Crystal record: Ho2VS5 (Pbam)

The starting structure is that of Ce2SnS5 (Pbam), with Ce replaced by Ho, and Sn replaced by V.

Method
VASP relaxed the atoms and the lattice in PBE, with PBE PAW potentials (S, V_pv, Ho_3), a 520 eV cutoff, Gaussian smearing of 0.05 eV and 3×2×6 k-points along the computed cell's own vectors. The spins are collinear and spin–orbit coupling is left out, so no moment has an orbital part. An atom's moment is the part within a sphere round it, so the atoms' moments needn't add up to the cell's. In a test, such moments on V to Ni lay typically 0.2 to 0.4 μB from measured ordered moments. In a test, a search of spin orders like the one below ended with antiparallel spins for three in four known antiferromagnets, and with parallel ones for seven in eight ferromagnets.

Computing times, on virtual CPUs of a shared Intel Xeon server
Method | k-points | Work | Runs | Total CPU time
PBE (VASP) | 3×2×6 | 1 cell of 16 atoms, relaxed | 4 | 53 min
A total includes any relaxation, mostly from another method's geometry, and further runs for band edges, spin states, other properties or references, whose cells and meshes can differ.

The 4f electrons of Ho are frozen in the core, as in Ho³⁺, so no computed moment includes theirs. By Hund's rules the free ion has 10 μB, from spin and orbit together, and a crystal's field can lower that. The PBE formation energy is against the pure elements, each relaxed by the same method. It includes the fitted corrections of Wang et al. (2021) that the Materials Project uses: −0.503 eV for each S. In a test on known compounds, such values lay typically 0.05 eV per atom from measured enthalpies, and over 0.18 in one case of ten. It doesn't show whether the crystal is stable against other compounds.

Structure
The crystal is orthorhombic (Pbam). Its 16-atom cell in JSON:
{"lattice_angstrom": [[7.7159, 0.0, 0.0], [0.0, 10.9586, 0.0], [0.0, 0.0, 3.6486]], "species": ["S", "S", "S", "S", "S", "S", "S", "S", "S", "S", "V", "V", "Ho", "Ho", "Ho", "Ho"], "fractional": [[0.0, 0.5, 0.0], [0.5, 0.0, 0.0], [0.831, 0.1905, 0.0], [0.169, 0.8095, 0.0], [0.669, 0.6905, 0.0], [0.331, 0.3095, 0.0], [0.665, 0.4196, 0.5], [0.335, 0.5804, 0.5], [0.835, 0.9196, 0.5], [0.165, 0.0804, 0.5], [0.5, 0.5, 0.0], [0.0, 0.0, 0.0], [0.5322, 0.1807, 0.5], [0.4678, 0.8193, 0.5], [0.9678, 0.6807, 0.5], [0.0322, 0.3193, 0.5]]}

Spin moments in μB, without the 4f electrons of Ho, in the same order of atoms:
PBE: −0.05 −0.05 −0.03 −0.03 −0.03 −0.03 −0.10 −0.10 −0.10 −0.10 1.26 1.26 0.01 0.01 0.01 0.01

Results
Net spin moment of the 16-atom cell, without the 4f electrons of Ho: PBE gives 2.06 μB
Formation energy: PBE gives −1.815 eV/atom
Volume: PBE gives 19.28 Å³ per atom

In PBE the state given has parallel spins, and no gap or one of under 0.1 eV. Its spins started with sizes of 3 μB on V. The crystal was first relaxed from a start with parallel spins, and one other pattern of signs was then tried at that geometry. The first state is the one given. The other had antiparallel spins that cancel, and lay 7 meV per atom of V above it. So small a difference leaves the true order open. The relaxation kept the symmetry of the atoms and their starting spins. Any distortions of under 0.02 Å were then averaged out.